Relaxed structures: Pd2Au3In2Si3

In Pd2Au3In2Si3, every In atom was replaced by Cu, Ag, Cd or Bi. Each began in the structure of Pd2Au3In2Si3, and the atoms and the lattice relaxed within its symmetry.

Pd2Au3In2Si3 (P2/m), unstable to distortion according to a learned potential, relaxed in PBEsol (VASP):
{"group": "P2/m", "cell": {"a": 6.287, "b": 2.872, "c": 9.92, "beta": 101.64}, "sites": [["Au", "1a", 0, 0, 0], ["Au", "2m", 0.1699, 0, 0.4348], ["In", "2n", 0.1327, 0.5, 0.7619], ["Pd", "2m", 0.4949, 0, 0.7149], ["Si", "1h", 0.5, 0.5, 0.5], ["Si", "2n", 0.3801, 0.5, 0.0823]]}

Pd2Au3Cd2Si3 (P2/m), held on the lattice of Pd2Au3In2Si3, relaxed in PBEsol (VASP):
{"group": "P2/m", "cell": {"a": 6.286, "b": 2.873, "c": 9.918, "beta": 101.68}, "sites": [["Au", "1a", 0, 0, 0], ["Au", "2m", 0.1679, 0, 0.4372], ["Cd", "2n", 0.1343, 0.5, 0.765], ["Pd", "2m", 0.4961, 0, 0.2853], ["Si", "1h", 0.5, 0.5, 0.5], ["Si", "2n", 0.3785, 0.5, 0.0816]]}
